Relaxed structures: CeIr3

A uniaxial stress strained CeIr3 along [11-20]. Positive strain is tensile. The atoms and the rest of the lattice relaxed, so that the only stress is the imposed one.

CeIr3 (R-3m), relaxed in BEEF-vdW (VASP):
{"group": "R-3m", "cell": {"a": 5.346, "c": 26.625}, "sites": [["Ce", "3a", 0, 0, 0], ["Ce", "6c", 0, 0, 0.139], ["Ir", "3b", 0, 0, 0.5], ["Ir", "6c", 0, 0, 0.3332], ["Ir", "18h", 0.001, 0.5005, 0.9176]]}

CeIr3 (R-3m), -1.6% uniaxial strain along [11-20], relaxed in r2SCAN (VASP) (doubtful: the cells may differ in a second way, such as a distortion that only some of them made, so their differences needn't come from the stated change):
{"group": "C2/m", "cell": {"a": 9.268, "b": 5.211, "c": 9.258, "beta": 107.6}, "sites": [["Ce", "2a", 0, 0, 0], ["Ce", "4i", 0.1351, 0, 0.4152], ["Ir", "2d", 0, 0.5, 0.5], ["Ir", "4i", 0.07, 0.5, 0.2307], ["Ir", "4i", 0.1872, 0.5, 0.0006], ["Ir", "8j", 0.1727, 0.2484, 0.7448]]}

CeIr3 (R-3m), -1.6% uniaxial strain along [11-20], relaxed in PBEsol (VASP) (doubtful: the cells may differ in a second way, such as a distortion that only some of them made, so their differences needn't come from the stated change):
{"group": "C2/m", "cell": {"a": 9.21, "b": 5.178, "c": 9.182, "beta": 107.67}, "sites": [["Ce", "2a", 0, 0, 0], ["Ce", "4i", 0.1357, 0, 0.417], ["Ir", "2d", 0, 0.5, 0.5], ["Ir", "4i", 0.0703, 0.5, 0.2311], ["Ir", "4i", 0.1868, 0.5, 0.0002], ["Ir", "8j", 0.1724, 0.2482, 0.7445]]}

CeIr3 (R-3m), -1.6% uniaxial strain along [11-20], relaxed in BEEF-vdW (VASP):
{"group": "C2/m", "cell": {"a": 9.342, "b": 5.26, "c": 9.383, "beta": 108.53}, "sites": [["Ce", "2a", 0, 0, 0], ["Ce", "4i", 0.1382, 0, 0.4168], ["Ir", "2d", 0, 0.5, 0.5], ["Ir", "4i", 0.0772, 0.5, 0.2401], ["Ir", "4i", 0.1742, 0.5, 0.0005], ["Ir", "8j", 0.1697, 0.2487, 0.7494]]}

CeIr3 (R-3m), -0.8% uniaxial strain along [11-20], relaxed in r2SCAN (VASP) (doubtful: the cells may differ in a second way, such as a distortion that only some of them made, so their differences needn't come from the stated change):
{"group": "C2/m", "cell": {"a": 9.237, "b": 5.253, "c": 9.245, "beta": 107.69}, "sites": [["Ce", "2a", 0, 0, 0], ["Ce", "4i", 0.1352, 0, 0.4154], ["Ir", "2d", 0, 0.5, 0.5], ["Ir", "4i", 0.0706, 0.5, 0.2315], ["Ir", "4i", 0.1872, 0.5, 0.0005], ["Ir", "8j", 0.1725, 0.2485, 0.745]]}

CeIr3 (R-3m), -0.8% uniaxial strain along [11-20], relaxed in PBEsol (VASP) (doubtful: the cells may differ in a second way, such as a distortion that only some of them made, so their differences needn't come from the stated change):
{"group": "C2/m", "cell": {"a": 9.179, "b": 5.22, "c": 9.167, "beta": 107.74}, "sites": [["Ce", "2a", 0, 0, 0], ["Ce", "4i", 0.1356, 0, 0.4172], ["Ir", "2d", 0, 0.5, 0.5], ["Ir", "4i", 0.0707, 0.5, 0.2317], ["Ir", "4i", 0.187, 0.5, 0.0002], ["Ir", "8j", 0.1724, 0.2483, 0.7446]]}

CeIr3 (R-3m), +0.8% uniaxial strain along [11-20], relaxed in r2SCAN (VASP):
{"group": "C2/m", "cell": {"a": 9.126, "b": 5.338, "c": 9.361, "beta": 109.88}, "sites": [["Ce", "2a", 0, 0, 0], ["Ce", "4i", 0.1392, 0, 0.4151], ["Ir", "2d", 0, 0.5, 0.5], ["Ir", "4i", 0.0896, 0.5, 0.2548], ["Ir", "4i", 0.1582, 0.5, 0.0003], ["Ir", "8j", 0.1657, 0.2498, 0.7569]]}

CeIr3 (R-3m), +0.8% uniaxial strain along [11-20], relaxed in PBEsol (VASP):
{"group": "C2/m", "cell": {"a": 9.065, "b": 5.305, "c": 9.289, "beta": 110.02}, "sites": [["Ce", "2a", 0, 0, 0], ["Ce", "4i", 0.1398, 0, 0.4172], ["Ir", "2d", 0, 0.5, 0.5], ["Ir", "4i", 0.0908, 0.5, 0.2566], ["Ir", "4i", 0.156, 0.5, 0.0001], ["Ir", "8j", 0.1656, 0.2498, 0.7574]]}

CeIr3 (R-3m), +0.8% uniaxial strain along [11-20], relaxed in BEEF-vdW (VASP):
{"group": "C2/m", "cell": {"a": 9.215, "b": 5.389, "c": 9.411, "beta": 109.61}, "sites": [["Ce", "2a", 0, 0, 0], ["Ce", "4i", 0.1393, 0, 0.4169], ["Ir", "2d", 0, 0.5, 0.5], ["Ir", "4i", 0.0869, 0.5, 0.2519], ["Ir", "4i", 0.1617, 0.5, 0.0005], ["Ir", "8j", 0.1667, 0.2496, 0.7551]]}

CeIr3 (R-3m), +1.6% uniaxial strain along [11-20], relaxed in r2SCAN (VASP):
{"group": "C2/m", "cell": {"a": 9.089, "b": 5.38, "c": 9.368, "beta": 110.27}, "sites": [["Ce", "2a", 0, 0, 0], ["Ce", "4i", 0.1394, 0, 0.4151], ["Ir", "2d", 0, 0.5, 0.5], ["Ir", "4i", 0.0931, 0.5, 0.2587], ["Ir", "4i", 0.1545, 0.5, 0.0005], ["Ir", "8j", 0.1647, 0.2502, 0.7587]]}

CeIr3 (R-3m), +1.6% uniaxial strain along [11-20], relaxed in PBEsol (VASP):
{"group": "C2/m", "cell": {"a": 9.031, "b": 5.347, "c": 9.288, "beta": 110.25}, "sites": [["Ce", "2a", 0, 0, 0], ["Ce", "4i", 0.1398, 0, 0.4169], ["Ir", "2d", 0, 0.5, 0.5], ["Ir", "4i", 0.0928, 0.5, 0.2587], ["Ir", "4i", 0.1544, 0.5, 0.0001], ["Ir", "8j", 0.1651, 0.2502, 0.7583]]}

CeIr3 (R-3m), +1.6% uniaxial strain along [11-20], relaxed in BEEF-vdW (VASP):
{"group": "C2/m", "cell": {"a": 9.174, "b": 5.431, "c": 9.424, "beta": 110.07}, "sites": [["Ce", "2a", 0, 0, 0], ["Ce", "4i", 0.1396, 0, 0.4169], ["Ir", "2d", 0, 0.5, 0.5], ["Ir", "4i", 0.0911, 0.5, 0.2568], ["Ir", "4i", 0.1565, 0.5, 0.0006], ["Ir", "8j", 0.1655, 0.2501, 0.7575]]}

CeIr3 (R-3m), +1.6% uniaxial strain along [11-20], other dimensions held, relaxed in r2SCAN (VASP):
{"group": "C2/m", "cell": {"a": 9.172, "b": 5.38, "c": 9.331, "beta": 109.13}, "sites": [["Ce", "2a", 0, 0, 0], ["Ce", "4i", 0.1383, 0, 0.4146], ["Ir", "2d", 0, 0.5, 0.5], ["Ir", "4i", 0.0844, 0.5, 0.249], ["Ir", "4i", 0.1644, 0.5, 0.0003], ["Ir", "8j", 0.1674, 0.2496, 0.7544]]}

CeIr3 (R-3m), +1.6% uniaxial strain along [11-20], other dimensions held, relaxed in PBEsol (VASP):
{"group": "C2/m", "cell": {"a": 9.115, "b": 5.347, "c": 9.253, "beta": 109.17}, "sites": [["Ce", "2a", 0, 0, 0], ["Ce", "4i", 0.1388, 0, 0.4166], ["Ir", "2d", 0, 0.5, 0.5], ["Ir", "4i", 0.0849, 0.5, 0.2498], ["Ir", "4i", 0.1636, 0.5, 0.0001], ["Ir", "8j", 0.1673, 0.2495, 0.7544]]}

CeIr3 (R-3m), +1.6% uniaxial strain along [11-20], other dimensions held, relaxed in BEEF-vdW (VASP):
{"group": "C2/m", "cell": {"a": 9.259, "b": 5.431, "c": 9.396, "beta": 109.18}, "sites": [["Ce", "2a", 0, 0, 0], ["Ce", "4i", 0.1389, 0, 0.4165], ["Ir", "2d", 0, 0.5, 0.5], ["Ir", "4i", 0.0845, 0.5, 0.2492], ["Ir", "4i", 0.1645, 0.5, 0.0006], ["Ir", "8j", 0.1673, 0.2494, 0.7541]]}
